Relaxed structures: Sc5Se4S

One point defect at a time was put into Sc5Se4S: Sc vacancy (next to 2 S and 4 Se); S-on-Se antisite; Sc-on-Se antisite. The perfect cell has 30 atoms. Its lattice was held, and the atoms relaxed.

Sc5Se4S (I4/m), relaxed in PBEsol:
{"group": "I4/m", "cell": {"a": 8.475, "c": 5.336}, "sites": [["S", "2b", 0, 0, 0.5], ["Sc", "2a", 0, 0, 0], ["Sc", "8h", 0.0959, 0.7246, 0.5], ["Se", "8h", 0.093, 0.6956, 0]]}

Sc5Se4S (I4/m), relaxed in r2SCAN+rVV10:
{"group": "I4/m", "cell": {"a": 8.552, "c": 5.382}, "sites": [["S", "2b", 0, 0, 0.5], ["Sc", "2a", 0, 0, 0], ["Sc", "8h", 0.0938, 0.2743, 0.5], ["Se", "8h", 0.094, 0.3034, 0]]}

A neutral Sc vacancy (next to 2 S and 4 Se) in Sc5Se4S (I4/m), 30-atom cell, relaxed in r2SCAN:
{"group": "I4/m", "cell": {"a": 8.588, "c": 16.2}, "sites": [["S", "2b", 0, 0, 0.5], ["S", "4e", 0, 0, 0.1728], ["Sc", "4e", 0, 0, 0.34], ["Sc", "8h", 0.0952, 0.7173, 0.5], ["Sc", "16i", 0.0952, 0.7219, 0.1654], ["Se", "8h", 0.0953, 0.7013, 0], ["Se", "16i", 0.0943, 0.6973, 0.333]]}

A neutral Sc vacancy (next to 2 S and 4 Se) in Sc5Se4S (I4/m), 30-atom cell, relaxed in PBEsol:
{"group": "I4/m", "cell": {"a": 8.475, "c": 16.008}, "sites": [["S", "2b", 0, 0, 0.5], ["S", "4e", 0, 0, 0.1723], ["Sc", "4e", 0, 0, 0.3393], ["Sc", "8h", 0.0955, 0.7142, 0.5], ["Sc", "16i", 0.0984, 0.7183, 0.1656], ["Se", "8h", 0.0942, 0.7051, 0], ["Se", "16i", 0.0935, 0.6964, 0.3331]]}

A neutral Sc vacancy (next to 2 S and 4 Se) in Sc5Se4S (I4/m), 30-atom cell, relaxed in r2SCAN+rVV10:
{"group": "I4/m", "cell": {"a": 8.552, "c": 16.145}, "sites": [["S", "2b", 0, 0, 0.5], ["S", "4e", 0, 0, 0.1725], ["Sc", "4e", 0, 0, 0.3397], ["Sc", "8h", 0.0955, 0.7155, 0.5], ["Sc", "16i", 0.0961, 0.7205, 0.1654], ["Se", "8h", 0.095, 0.703, 0], ["Se", "16i", 0.094, 0.6971, 0.333]]}

A neutral S-on-Se antisite in Sc5Se4S (I4/m), 30-atom cell, relaxed in r2SCAN:
30
Lattice="0 8.5876 0 8.5876 0 0 4.2938 -4.2938 -8.1001" pbc="T T T"
Sc 10.505 5.105 -5.516
Se 7.77 -2.603 -5.398
Sc 5.086 -1.941 -5.412
Se 11.189 -0.807 -5.402
Sc 8.587 -0.001 -5.439
Se 5.989 0.813 -5.37
Sc 3.496 1.94 -5.415
Se 9.394 2.605 -5.394
Sc 6.635 3.493 -5.396
S 4.277 4.297 -5.398
Sc 2.341 -0.801 -2.704
S 8.57 0.004 -2.702
Se 3.476 1.691 -2.702
Sc 9.379 2.353 -2.688
Se 6.896 3.487 -2.698
Sc 4.293 4.293 -2.662
Se 1.695 5.107 -2.73
Sc 7.79 6.233 -2.685
Se 5.101 6.899 -2.706
Sc 6.211 0.811 -2.584
Sc 8.488 0.021 0
S 5.997 0.81 0
Sc 3.612 1.913 0
Se 0.861 2.586 0
Sc 6.646 3.395 0
S 4.326 4.322 0
Sc 1.959 5.092 0
Se 7.781 5.955 0
Sc 5.124 6.729 0
Se 2.568 7.783 0

A neutral S-on-Se antisite in Sc5Se4S (I4/m), 30-atom cell, relaxed in PBEsol:
30
Lattice="0 8.4745 0 8.4745 0 0 4.2373 -4.2373 -8.0041" pbc="T T T"
Sc 10.344 5.058 -5.456
Sc 8.473 -0.004 -5.353
Sc 3.425 1.896 -5.351
Se 7.674 -2.578 -5.332
Sc 5.036 -1.895 -5.345
Se 11.049 -0.785 -5.34
Se 5.899 0.789 -5.301
Se 9.256 2.579 -5.329
Sc 6.568 3.422 -5.329
S 4.219 4.241 -5.338
Sc 2.331 -0.815 -2.675
S 8.457 0.004 -2.666
Se 3.436 1.659 -2.672
Sc 9.273 2.342 -2.659
Se 6.812 3.453 -2.664
Sc 4.236 4.233 -2.651
Se 1.662 5.027 -2.703
Sc 7.662 6.134 -2.653
Se 5.019 6.816 -2.675
Sc 6.107 0.82 -2.548
Sc 8.361 0.018 0
S 5.909 0.789 0
Sc 3.561 1.863 0
Se 0.857 2.553 0
Sc 6.588 3.305 0
S 4.283 4.279 0
Sc 1.915 5.05 0
Se 7.692 5.854 0
Sc 5.093 6.704 0
Se 2.532 7.697 0

A neutral S-on-Se antisite in Sc5Se4S (I4/m), 30-atom cell, relaxed in r2SCAN+rVV10:
30
Lattice="0 8.5516 0 8.5516 0 0 4.2758 -4.2758 -8.0725" pbc="T T T"
Sc 10.454 5.088 -5.497
Se 7.74 -2.594 -5.379
Sc 5.069 -1.925 -5.394
Se 11.143 -0.8 -5.383
Sc 8.551 -0.001 -5.419
Se 5.962 0.805 -5.351
Sc 3.476 1.924 -5.398
Se 9.351 2.596 -5.375
Sc 6.616 3.472 -5.379
S 4.259 4.279 -5.379
Sc 2.34 -0.803 -2.694
S 8.535 0.003 -2.694
Se 3.464 1.682 -2.694
Sc 9.345 2.351 -2.679
Se 6.868 3.476 -2.69
Sc 4.275 4.275 -2.653
Se 1.686 5.081 -2.722
Sc 7.752 6.2 -2.675
Se 5.075 6.871 -2.698
Sc 6.178 0.812 -2.576
Sc 8.451 0.02 0
S 5.97 0.802 0
Sc 3.593 1.898 0
Se 0.856 2.575 0
Sc 6.627 3.373 0
S 4.31 4.307 0
Sc 1.943 5.076 0
Se 7.752 5.926 0
Sc 5.11 6.714 0
Se 2.557 7.756 0

A neutral Sc-on-Se antisite in Sc5Se4S (I4/m), 30-atom cell, relaxed in r2SCAN:
30
Lattice="0 8.5876 0 8.5876 0 0 4.2938 -4.2938 -8.1001" pbc="T T T"
Sc 12.725 -4.235 -8.089
Se 4.976 -1.632 -8.073
S 8.531 -0.112 -8.089
Se 12.124 1.618 -8.052
Se 7.03 3.509 -8.081
Sc 7.439 -2.319 -7.895
Sc 9.536 2.077 -7.924
Sc 10.396 5.126 -5.606
Se 6.012 0.848 -5.507
Se 11.184 -0.786 -5.405
Sc 6.69 3.516 -5.366
S 4.274 4.33 -5.388
Se 7.74 -2.555 -5.291
Sc 5.1 -1.864 -5.333
Sc 8.592 0.025 -5.328
Sc 3.545 1.922 -5.307
Se 9.442 2.59 -5.347
Sc 6.443 0.988 -2.965
Se 1.736 5.16 -2.772
Sc 2.451 -0.791 -2.716
S 8.72 0.071 -2.679
Sc 9.538 2.449 -2.677
Se 6.962 3.608 -2.69
Sc 4.312 4.348 -2.735
Sc 7.836 6.308 -2.641
Se 5.178 7.002 -2.554
Se 3.645 1.69 -2.549
Sc 5.285 0.41 -0.577
Sc 1.864 5.16 -0.054
Sc 6.603 3.063 -0.028

A neutral Sc-on-Se antisite in Sc5Se4S (I4/m), 30-atom cell, relaxed in PBEsol:
30
Lattice="0 8.4745 0 8.4745 0 0 4.2373 -4.2373 -8.0041" pbc="T T T"
Sc 12.676 -4.22 -7.993
Se 4.873 -1.608 -7.97
S 8.398 -0.143 -7.994
Se 6.955 3.464 -7.987
Se 11.94 1.582 -7.947
Sc 7.288 -2.311 -7.819
Sc 9.371 2.031 -7.844
Se 5.917 0.823 -5.48
Sc 10.283 5.076 -5.461
Se 11.045 -0.768 -5.341
Sc 8.485 0.021 -5.262
Se 9.296 2.574 -5.291
Sc 6.59 3.459 -5.302
S 4.215 4.274 -5.335
Se 7.657 -2.537 -5.245
Sc 5.049 -1.828 -5.25
Sc 3.47 1.885 -5.218
Sc 6.317 0.974 -2.974
Sc 2.421 -0.786 -2.681
Se 6.892 3.554 -2.659
Sc 4.264 4.297 -2.709
Se 1.703 5.086 -2.749
S 8.584 0.079 -2.642
Sc 9.445 2.42 -2.643
Sc 7.723 6.213 -2.618
Se 3.626 1.661 -2.496
Se 5.109 6.927 -2.511
Sc 5.245 0.41 -0.555
Sc 1.836 5.104 -0.089
Sc 6.526 3.133 -0.022

A neutral Sc-on-Se antisite in Sc5Se4S (I4/m), 30-atom cell, relaxed in r2SCAN+rVV10:
30
Lattice="0 8.5516 0 8.5516 0 0 4.2758 -4.2758 -8.0725" pbc="T T T"
Sc 12.693 -4.227 -8.063
S 8.494 -0.112 -8.062
Se 6.998 3.496 -8.054
Se 4.953 -1.627 -8.042
Se 12.066 1.601 -8.021
Sc 7.405 -2.315 -7.871
Sc 9.487 2.075 -7.898
Sc 10.35 5.107 -5.583
Se 5.984 0.841 -5.494
Se 11.138 -0.782 -5.386
S 4.258 4.312 -5.37
Se 7.711 -2.547 -5.274
Sc 5.085 -1.849 -5.311
Sc 8.556 0.024 -5.314
Sc 3.524 1.907 -5.286
Se 9.398 2.582 -5.325
Sc 6.668 3.496 -5.348
Sc 6.404 0.984 -2.96
Se 1.725 5.137 -2.768
Sc 2.444 -0.791 -2.705
S 8.68 0.072 -2.671
Sc 9.504 2.444 -2.663
Se 6.936 3.593 -2.681
Sc 4.296 4.332 -2.721
Sc 7.797 6.277 -2.63
Se 3.634 1.683 -2.538
Se 5.153 6.975 -2.546
Sc 5.274 0.41 -0.577
Sc 1.853 5.142 -0.06
Sc 6.58 3.067 -0.028
